Relaxed structures: ScC

One point defect at a time was put into ScC: Sc vacancy; H interstitial. The perfect cell has 54 atoms. Its lattice was held, and the atoms relaxed.

ScC (Fm-3m), relaxed in r2SCAN:
{"group": "Fm-3m", "cell": {"a": 4.678}, "sites": [["C", "4b", 0, 0, 0.5], ["Sc", "4a", 0, 0, 0]]}

A neutral Sc vacancy in ScC (Fm-3m), 54-atom cell, relaxed in r2SCAN:
{"group": "Fm-3m", "cell": {"a": 14.035}, "sites": [["C", "4b", 0, 0, 0.5], ["C", "24e", 0, 0, 0.1765], ["C", "32f", 0.1659, 0.1659, 0.1659], ["C", "48i", 0, 0.167, 0.333], ["Sc", "24e", 0, 0, 0.3368], ["Sc", "32f", 0.1668, 0.1668, 0.3332], ["Sc", "48h", 0, 0.1659, 0.1659]]}

A neutral Sc vacancy in ScC (Fm-3m), 54-atom cell, relaxed in PBEsol:
{"group": "Fm-3m", "cell": {"a": 13.898}, "sites": [["C", "4b", 0, 0, 0.5], ["C", "24e", 0, 0, 0.1767], ["C", "32f", 0.1658, 0.1658, 0.1658], ["C", "48i", 0, 0.1672, 0.3328], ["Sc", "24e", 0, 0, 0.3365], ["Sc", "32f", 0.1668, 0.1668, 0.3332], ["Sc", "48h", 0, 0.1659, 0.1659]]}

A neutral H interstitial in ScC (Fm-3m), 54-atom cell, relaxed in r2SCAN:
{"group": "R3m", "cell": {"a": 9.924, "c": 24.309}, "sites": [["C", "3a", 0, 0, 0.1657], ["C", "3a", 0, 0, 0.4993], ["C", "3a", 0, 0, 0.8323], ["C", "9b", 0.1107, 0.2214, 0.7216], ["C", "9b", 0.1108, 0.2215, 0.388], ["C", "9b", 0.1109, 0.2218, 0.0544], ["C", "9b", 0.2202, 0.1101, 0.2775], ["C", "9b", 0.222, 0.111, 0.9431], ["C", "9b", 0.2221, 0.111, 0.6104], ["C", "18c", 0.0003, 0.3342, 0.8324], ["H", "3a", 0, 0, 0.8783], ["Sc", "3a", 0, 0, 0.3326], ["Sc", "3a", 0, 0, 0.666], ["Sc", "3a", 0, 0, 0.9987], ["Sc", "9b", 0.1032, 0.5516, 0.5547], ["Sc", "9b", 0.111, 0.2219, 0.5546], ["Sc", "9b", 0.1111, 0.2221, 0.2214], ["Sc", "9b", 0.2217, 0.1108, 0.11], ["Sc", "9b", 0.2222, 0.4443, 0.1103], ["Sc", "9b", 0.2222, 0.1111, 0.7775], ["Sc", "18c", 0.0001, 0.3337, 0.3325]]}

A neutral H interstitial in ScC (Fm-3m), 54-atom cell, relaxed in PBEsol:
{"group": "R3m", "cell": {"a": 9.828, "c": 24.073}, "sites": [["C", "3a", 0, 0, 0.1657], ["C", "3a", 0, 0, 0.4991], ["C", "3a", 0, 0, 0.8328], ["C", "9b", 0.1107, 0.2214, 0.7216], ["C", "9b", 0.1108, 0.2217, 0.388], ["C", "9b", 0.1109, 0.2217, 0.0543], ["C", "9b", 0.2199, 0.11, 0.2776], ["C", "9b", 0.222, 0.111, 0.943], ["C", "9b", 0.222, 0.111, 0.6103], ["C", "18c", 0.0003, 0.3344, 0.8323], ["H", "3a", 0, 0, 0.8803], ["Sc", "3a", 0, 0, 0.3327], ["Sc", "3a", 0, 0, 0.666], ["Sc", "3a", 0, 0, 0.9985], ["Sc", "9b", 0.1033, 0.5516, 0.5547], ["Sc", "9b", 0.111, 0.222, 0.5545], ["Sc", "9b", 0.111, 0.2221, 0.2214], ["Sc", "9b", 0.2217, 0.1108, 0.1099], ["Sc", "9b", 0.222, 0.111, 0.7775], ["Sc", "9b", 0.2221, 0.4443, 0.1102], ["Sc", "18c", 0.0001, 0.3337, 0.3325]]}
